Relaxed structures: TaWSi4

Films of TaWSi4 with (010) faces were cut to different thicknesses. Each has the bulk's composition, and bare surfaces. Indices refer to the conventional cell of the ordered crystal (Cmmm). On the tetragonal axes of the simpler crystal in which Ta and W aren't told apart, (010) is of the type {001}. The in-plane lattice was held at the bulk's, and all atoms relaxed.

The (010) surface of TaWSi4 (Cmmm), 4.0 Å film, relaxed in PBEsol (our DFT code):
6
Lattice="4.5684 0 0 0 4.5673 0 0 0 15.6586" pbc="T T F"
Si 0 0 6.594
Si 2.284 2.284 6.594
Ta 2.284 0 7.829
W 0 2.284 7.829
Si 0 0 9.064
Si 2.284 2.284 9.064

The (010) surface of TaWSi4 (Cmmm), 4.0 Å film, relaxed in r2SCAN (our DFT code):
6
Lattice="4.5829 0 0 0 4.5829 0 0 0 15.6586" pbc="T T F"
Si 0 0 6.602
Si 2.291 2.291 6.602
Ta 2.291 0 7.829
W 0 2.291 7.829
Si 0 0 9.057
Si 2.291 2.291 9.057

The (010) surface of TaWSi4 (Cmmm), 4.0 Å film, relaxed in PBE (CP2K):
6
Lattice="4.6074 0 0 0 4.6074 0 0 0 15.6586" pbc="T T F"
Si 0 0 6.58
Si 2.304 2.304 6.58
Ta 2.304 0 7.829
W 0 2.304 7.829
Si 0 0 9.078
Si 2.304 2.304 9.078

The (010) surface of TaWSi4 (Cmmm), 8.0 Å film, relaxed in PBEsol (our DFT code):
12
Lattice="4.5684 0 0 0 4.5673 0 0 0 19.6416" pbc="T T F"
Si 0 0 6.643
Si 2.284 2.284 6.627
Ta 2.284 0 7.735
W 0 2.284 7.952
Si 0 0 9.181
Si 2.284 2.284 9.186
Si 2.284 0 10.455
Si 0 2.284 10.461
W 0 0 11.69
Ta 2.284 2.284 11.907
Si 2.284 0 13.015
Si 0 2.284 12.999

The (010) surface of TaWSi4 (Cmmm), 8.0 Å film, relaxed in r2SCAN (our DFT code):
12
Lattice="4.5832 0 0 0 4.5825 0 0 0 19.6416" pbc="T T F"
Si 2.292 2.291 6.64
Si 0 0 6.657
Ta 2.292 0 7.733
W 0 2.291 7.957
Si 0 0 9.184
Si 2.292 2.291 9.19
Si 2.292 0 10.451
Si 0 2.291 10.458
W 0 0 11.685
Ta 2.292 2.291 11.908
Si 2.292 0 13.002
Si 0 2.291 12.985

The (010) surface of TaWSi4 (Cmmm), 8.0 Å film, relaxed in PBE (CP2K):
12
Lattice="4.6077 0 0 0 4.607 0 0 0 19.6416" pbc="T T F"
Si 0 0 6.619
Si 2.304 2.304 6.606
Ta 2.304 0 7.723
W 0 2.304 7.939
Si 0 0 9.18
Si 2.304 2.304 9.186
Si 2.304 0 10.456
Si 0 2.304 10.462
W 0 0 11.702
Ta 2.304 2.304 11.919
Si 2.304 0 13.036
Si 0 2.304 13.023

The (010) surface of TaWSi4 (Cmmm), 11.9 Å film, relaxed in PBEsol (our DFT code):
18
Lattice="4.5684 0 0 0 4.5673 0 0 0 23.6247" pbc="T T F"
Si 0 0 6.63
Si 2.284 2.284 6.631
Ta 2.284 0 7.732
W 0 2.284 7.951
Si 0 0 9.176
Si 2.284 2.284 9.177
Si 2.284 0 10.484
Si 0 2.284 10.49
W 0 0 11.812
Ta 2.284 2.284 11.812
Si 2.284 0 13.14
Si 0 2.284 13.135
Si 0 0 14.449
Si 2.284 2.284 14.448
W 0 2.284 15.674
Ta 2.284 0 15.892
Si 0 0 16.994
Si 2.284 2.284 16.994

The (010) surface of TaWSi4 (Cmmm), 11.9 Å film, relaxed in r2SCAN (our DFT code):
18
Lattice="4.5832 0 0 0 4.5825 0 0 0 23.6247" pbc="T T F"
Si 0 0 6.646
Si 2.292 2.291 6.65
Ta 2.292 0 7.731
W 0 2.291 7.96
Si 0 0 9.181
Si 2.292 2.291 9.183
Si 2.292 0 10.486
Si 0 2.291 10.494
W 0 0 11.812
Ta 2.292 2.291 11.812
Si 2.292 0 13.139
Si 0 2.291 13.13
Si 0 0 14.444
Si 2.292 2.291 14.441
W 0 2.291 15.664
Ta 2.292 0 15.894
Si 0 0 16.979
Si 2.292 2.291 16.974

The (010) surface of TaWSi4 (Cmmm), 11.9 Å film, relaxed in PBE (CP2K):
18
Lattice="4.6077 0 0 0 4.607 0 0 0 23.6247" pbc="T T F"
Si 0 0 6.592
Si 2.304 2.304 6.595
Ta 2.304 0 7.708
W 0 2.304 7.926
Si 0 0 9.16
Si 2.304 2.304 9.161
Si 2.304 0 10.474
Si 0 2.304 10.481
W 0 0 11.812
Ta 2.304 2.304 11.812
Si 0 2.304 13.144
Si 2.304 0 13.151
Si 0 0 14.465
Si 2.304 2.304 14.464
W 0 2.304 15.699
Ta 2.304 0 15.916
Si 0 0 17.033
Si 2.304 2.304 17.03

The (010) surface of TaWSi4 (Cmmm), 15.9 Å film, relaxed in PBEsol (our DFT code):
24
Lattice="4.5684 0 0 0 4.5673 0 0 0 27.6078" pbc="T T F"
Si 0 0 6.633
Si 2.284 2.284 6.642
Ta 2.284 0 7.727
W 0 2.284 7.954
Si 0 0 9.179
Si 2.284 2.284 9.184
Si 2.284 0 10.482
Si 0 2.284 10.494
W 0 0 11.81
Ta 2.284 2.284 11.812
Si 2.284 0 13.131
Si 0 2.284 13.137
Si 0 0 14.471
Si 2.284 2.284 14.477
Ta 2.284 0 15.796
W 0 2.284 15.798
Si 0 0 17.114
Si 2.284 2.284 17.126
Si 2.284 0 18.424
Si 0 2.284 18.429
W 0 0 19.653
Ta 2.284 2.284 19.881
Si 2.284 0 20.966
Si 0 2.284 20.974

The (010) surface of TaWSi4 (Cmmm), 15.9 Å film, relaxed in r2SCAN (our DFT code):
24
Lattice="4.5832 0 0 0 4.5825 0 0 0 27.6078" pbc="T T F"
Si 0 0 6.653
Si 2.292 2.291 6.662
Ta 2.292 0 7.722
W 0 2.291 7.966
Si 0 0 9.186
Si 2.292 2.291 9.192
Si 2.292 0 10.487
Si 0 2.291 10.5
W 0 0 11.812
Ta 2.292 2.291 11.814
Si 2.292 0 13.13
Si 0 2.291 13.136
Si 0 0 14.472
Si 2.292 2.291 14.477
Ta 2.292 0 15.793
W 0 2.291 15.796
Si 0 0 17.108
Si 2.292 2.291 17.121
Si 2.292 0 18.415
Si 0 2.291 18.421
W 0 0 19.641
Ta 2.292 2.291 19.886
Si 2.292 0 20.946
Si 0 2.291 20.955

The (010) surface of TaWSi4 (Cmmm), 15.9 Å film, relaxed in PBE (CP2K):
24
Lattice="4.6077 0 0 0 4.607 0 0 0 27.6078" pbc="T T F"
Si 0 0 6.581
Si 2.304 2.304 6.595
Ta 2.304 0 7.692
W 0 2.304 7.915
Si 0 0 9.149
Si 2.304 2.304 9.155
Si 2.304 0 10.457
Si 0 2.304 10.471
W 0 0 11.797
Ta 2.304 2.304 11.8
Si 2.304 0 13.125
Si 0 2.304 13.133
Si 0 0 14.475
Si 2.304 2.304 14.483
Ta 2.304 0 15.808
W 0 2.304 15.811
Si 0 0 17.136
Si 2.304 2.304 17.151
Si 2.304 0 18.452
Si 0 2.304 18.459
W 0 0 19.693
Ta 2.304 2.304 19.916
Si 2.304 0 21.013
Si 0 2.304 21.027
